Relaxed structures: MoIr3

Films of MoIr3 with (10-10) faces were cut to different thicknesses. Each has the bulk's composition, and bare surfaces. The in-plane lattice was held at the bulk's, and all atoms relaxed.

The (10-10) surface of MoIr3 (P63/mmc), 4.7 Å film, relaxed in r2SCAN:
8
Lattice="5.5032 0 0 0 4.387 0 0 0 16.1642" pbc="T T F"
Ir 2.752 1.097 6.608
Mo 0 1.097 6.663
Ir 1.372 3.29 7.252
Ir 4.131 3.29 7.252
Ir 1.372 1.097 8.912
Ir 4.131 1.097 8.912
Mo 0 3.29 9.501
Ir 2.752 3.29 9.556

The (10-10) surface of MoIr3 (P63/mmc), 4.7 Å film, relaxed in PBEsol:
8
Lattice="5.4806 0 0 0 4.3701 0 0 0 16.1642" pbc="T T F"
Ir 2.74 1.093 6.616
Mo 0 1.093 6.659
Ir 1.365 3.278 7.255
Ir 4.116 3.278 7.255
Ir 1.365 1.093 8.909
Ir 4.116 1.093 8.909
Mo 0 3.278 9.506
Ir 2.74 3.278 9.549

The (10-10) surface of MoIr3 (P63/mmc), 9.5 Å film, relaxed in r2SCAN:
16
Lattice="5.5032 0 0 0 4.387 0 0 0 20.9105" pbc="T T F"
Mo 0 1.097 6.617
Ir 2.752 1.097 6.605
Ir 1.392 3.29 7.26
Ir 4.111 3.29 7.26
Ir 1.39 1.097 8.877
Ir 4.113 1.097 8.877
Mo 0 3.29 9.541
Ir 2.752 3.29 9.723
Ir 0 1.097 11.188
Mo 2.752 1.097 11.37
Ir 1.362 3.29 12.033
Ir 4.142 3.29 12.033
Ir 1.359 1.097 13.651
Ir 4.144 1.097 13.651
Ir 0 3.29 14.306
Mo 2.752 3.29 14.293

The (10-10) surface of MoIr3 (P63/mmc), 9.5 Å film, relaxed in PBEsol:
16
Lattice="5.4806 0 0 0 4.3701 0 0 0 20.9105" pbc="T T F"
Mo 0 1.093 6.625
Ir 2.74 1.093 6.621
Ir 1.385 3.278 7.275
Ir 4.096 3.278 7.275
Ir 1.381 1.093 8.886
Ir 4.1 1.093 8.886
Mo 0 3.278 9.557
Ir 2.74 3.278 9.719
Ir 0 1.093 11.192
Mo 2.74 1.093 11.354
Ir 1.359 3.278 12.025
Ir 4.121 3.278 12.025
Ir 1.355 1.093 13.636
Ir 4.125 1.093 13.636
Ir 0 3.278 14.289
Mo 2.74 3.278 14.286

The (10-10) surface of MoIr3 (P63/mmc), 14.2 Å film, relaxed in r2SCAN:
24
Lattice="5.5032 0 0 0 4.387 0 0 0 25.6568" pbc="T T F"
Mo 0 1.097 6.603
Ir 2.752 1.097 6.604
Ir 1.387 3.29 7.257
Ir 4.116 3.29 7.257
Ir 1.386 1.097 8.868
Ir 4.117 1.097 8.868
Mo 0 3.29 9.555
Ir 2.752 3.29 9.688
Ir 0 1.097 11.218
Mo 2.752 1.097 11.274
Ir 1.37 3.29 12.034
Ir 4.134 3.29 12.034
Ir 1.37 1.097 13.622
Ir 4.134 1.097 13.622
Ir 0 3.29 14.439
Mo 2.752 3.29 14.382
Ir 2.752 1.097 15.969
Mo 0 1.097 16.102
Ir 1.386 3.29 16.789
Ir 4.117 3.29 16.789
Ir 1.387 1.097 18.4
Ir 4.116 1.097 18.4
Mo 0 3.29 19.054
Ir 2.752 3.29 19.052

The (10-10) surface of MoIr3 (P63/mmc), 14.2 Å film, relaxed in PBEsol:
24
Lattice="5.4806 0 0 0 4.3701 0 0 0 25.6568" pbc="T T F"
Mo 0 1.093 6.621
Ir 2.74 1.093 6.629
Ir 1.38 3.278 7.281
Ir 4.101 3.278 7.281
Ir 1.378 1.093 8.885
Ir 4.103 1.093 8.885
Mo 0 3.278 9.579
Ir 2.74 3.278 9.697
Ir 0 1.093 11.227
Mo 2.74 1.093 11.278
Ir 1.365 3.278 12.038
Ir 4.116 3.278 12.038
Ir 1.365 1.093 13.619
Ir 4.116 1.093 13.619
Ir 0 3.278 14.43
Mo 2.74 3.278 14.379
Ir 2.74 1.093 15.96
Mo 0 1.093 16.078
Ir 1.378 3.278 16.772
Ir 4.103 3.278 16.772
Ir 1.38 1.093 18.376
Ir 4.101 1.093 18.376
Mo 0 3.278 19.036
Ir 2.74 3.278 19.028
